Relaxed structures: CoPtSi2

The outermost plane of Pt on both faces of a (010) film of CoPtSi2 was replaced by Ni, Pd or Ir. The film has 16 atoms in its cell. They relaxed, at the in-plane lattice that an earlier step gave it.

A (010) film of CoPtSi2, about 12 Å thick (on the ordered crystal's own axes), relaxed in PBEsol:
16
Lattice="5.2717 0 0 0 3.3608 0 0 0 24.017" pbc="T T F"
Pt 5.093 1.68 6.753
Si 3.565 0 7.262
Si 1.677 1.68 8.212
Co 0.065 0 8.789
Co 2.702 0 9.338
Si 4.33 1.68 9.914
Si 0.972 0 10.842
Pt 2.683 1.68 11.635
Pt 0.047 1.68 12.382
Si 3.608 0 13.175
Si 1.695 1.68 14.103
Co 0.066 0 14.679
Co 2.701 0 15.228
Si 4.313 1.68 15.805
Si 0.929 0 16.755
Pt 2.457 1.68 17.264

A (010) film of CoPtSi2, about 12 Å thick (on the ordered crystal's own axes), relaxed in r2SCAN:
16
Lattice="5.2717 0 0 0 3.3608 0 0 0 24.017" pbc="T T F"
Pt 5.093 1.68 6.716
Si 3.572 0 7.235
Si 1.685 1.68 8.158
Co 0.054 0 8.787
Co 2.688 0 9.302
Si 4.336 1.68 9.917
Si 0.972 0 10.83
Pt 2.687 1.68 11.634
Pt 0.051 1.68 12.383
Si 3.608 0 13.187
Si 1.7 1.68 14.1
Co 0.052 0 14.715
Co 2.69 0 15.23
Si 4.321 1.68 15.859
Si 0.936 0 16.782
Pt 2.458 1.68 17.301

A (010) film of CoPtSi2, about 12 Å thick (on the ordered crystal's own axes), with Ni for the outermost Pt, relaxed in PBEsol:
16
Lattice="5.2717 0 0 0 3.3608 0 0 0 23.5119" pbc="T T F"
Ni 5.033 1.68 6.707
Si 3.612 0 7.042
Si 1.658 1.68 7.968
Co 0.079 0 8.529
Co 2.7 0 9.101
Si 4.337 1.68 9.641
Si 0.972 0 10.599
Pt 2.695 1.68 11.377
Pt 0.059 1.68 12.135
Si 3.608 0 12.913
Si 1.701 1.68 13.871
Co 0.064 0 14.411
Co 2.715 0 14.983
Si 4.294 1.68 15.544
Si 0.977 0 16.47
Ni 2.397 1.68 16.805

A (010) film of CoPtSi2, about 12 Å thick (on the ordered crystal's own axes), with Ni for the outermost Pt, relaxed in r2SCAN:
16
Lattice="5.2717 0 0 0 3.3608 0 0 0 23.5119" pbc="T T F"
Ni 5.037 1.68 6.676
Si 3.62 0 7.017
Si 1.659 1.68 7.929
Co 0.067 0 8.526
Co 2.688 0 9.066
Si 4.344 1.68 9.645
Si 0.972 0 10.587
Pt 2.699 1.68 11.375
Pt 0.063 1.68 12.137
Si 3.608 0 12.925
Si 1.708 1.68 13.867
Co 0.052 0 14.445
Co 2.703 0 14.986
Si 4.295 1.68 15.583
Si 0.984 0 16.495
Ni 2.401 1.68 16.836

A (010) film of CoPtSi2, about 12 Å thick (on the ordered crystal's own axes), with Pd for the outermost Pt, relaxed in PBEsol:
16
Lattice="5.2717 0 0 0 3.3608 0 0 0 23.5119" pbc="T T F"
Pd 5.095 1.68 6.456
Si 3.558 0 7.043
Si 1.685 1.68 7.951
Co 0.07 0 8.521
Co 2.7 0 9.115
Si 4.331 1.68 9.653
Si 0.965 0 10.59
Pt 2.683 1.68 11.389
Pt 0.047 1.68 12.123
Si 3.601 0 12.922
Si 1.695 1.68 13.859
Co 0.064 0 14.397
Co 2.706 0 14.991
Si 4.321 1.68 15.56
Si 0.922 0 16.469
Pd 2.459 1.68 17.056

A (010) film of CoPtSi2, about 12 Å thick (on the ordered crystal's own axes), with Pd for the outermost Pt, relaxed in r2SCAN:
16
Lattice="5.2717 0 0 0 3.3608 0 0 0 23.5119" pbc="T T F"
Pd 5.098 1.68 6.416
Si 3.557 0 7.019
Si 1.696 1.68 7.903
Co 0.058 0 8.517
Co 2.688 0 9.084
Si 4.337 1.68 9.655
Si 0.965 0 10.579
Pt 2.688 1.68 11.388
Pt 0.052 1.68 12.124
Si 3.6 0 12.933
Si 1.701 1.68 13.857
Co 0.052 0 14.428
Co 2.694 0 14.995
Si 4.332 1.68 15.608
Si 0.921 0 16.493
Pd 2.462 1.68 17.096

A (010) film of CoPtSi2, about 12 Å thick (on the ordered crystal's own axes), with Ir for the outermost Pt, relaxed in PBEsol:
16
Lattice="5.2717 0 0 0 3.3608 0 0 0 23.5119" pbc="T T F"
Ir 5.125 1.68 6.463
Si 3.643 0 6.986
Si 1.621 1.68 7.938
Co 0.048 0 8.558
Co 2.684 0 9.039
Si 4.323 1.68 9.648
Si 0.966 0 10.585
Pt 2.677 1.68 11.372
Pt 0.041 1.68 12.14
Si 3.602 0 12.927
Si 1.688 1.68 13.864
Co 0.048 0 14.473
Co 2.684 0 14.954
Si 4.257 1.68 15.574
Si 1.007 0 16.526
Ir 2.489 1.68 17.049

A (010) film of CoPtSi2, about 12 Å thick (on the ordered crystal's own axes), with Ir for the outermost Pt, relaxed in r2SCAN:
16
Lattice="5.2717 0 0 0 3.3608 0 0 0 23.5119" pbc="T T F"
Ir 5.125 1.68 6.424
Si 3.656 0 6.955
Si 1.621 1.68 7.89
Co 0.036 0 8.553
Co 2.671 0 8.998
Si 4.331 1.68 9.655
Si 0.967 0 10.572
Pt 2.68 1.68 11.37
Pt 0.044 1.68 12.142
Si 3.602 0 12.94
Si 1.695 1.68 13.856
Co 0.035 0 14.514
Co 2.672 0 14.959
Si 4.257 1.68 15.622
Si 1.02 0 16.557
Ir 2.489 1.68 17.088
